YScIn2N4 (I4/mmm)

The starting structure is that of ScN (Fm-3m), with 1/2 of the Sc replaced by In and 1/4 of the Sc replaced by Y in one ordered arrangement.

How was it computed?
The geometry is from PBE (VASP, 520 eV cutoff) under symmetry constraints. Values from the machine-learned potential SevenNet-l3i5 follow a separate relaxation.

Computing times, on virtual CPUs of a shared server
Method | k-points | One run
PBE (VASP) | 11×11×11 | 3.7 min on 4 CPUs
SevenNet-l3i5 | n/a | under 1 s on 1 CPU
One run is the wall time to compute the 8-atom cell from scratch, at fixed geometry with those k-points, plus any analysis of its bands, orbitals and charges, which differs between methods.

The density of states is a broadened average over interpolated bands, and can be 20% or more from the value at the Fermi level itself. The orbitals' densities at the program's own Fermi level add up to more than the PBE density of states. Two such values in three are over 10% too low, and some by half.

What does the calculation predict?
Property | PBE | SevenNet-l3i5
Formation energy (eV/atom) | −0.700 | −0.735
Volume per atom (Å³) | 13.18 | 13.16
Bulk modulus (GPa) | n/a | 160
Density of states at E_F (states/eV per atom) | 0.01 | n/a

It has no band gap in PBE.

What is known of its stability?
At 0 K, SevenNet-l3i5 finds no imaginary vibration in a supercell of 64 atoms.

Where are the atoms?
Tetragonal, I4/mmm (No. 139), with a = 4.727 Å, c = 9.436 Å
N 4e (0, 0, 0.240), 4c (0, 1/2, 0)
Sc 2a (0, 0, 0)
Y 2b (0, 0, 1/2)
In 4d (0, 1/2, 1/4)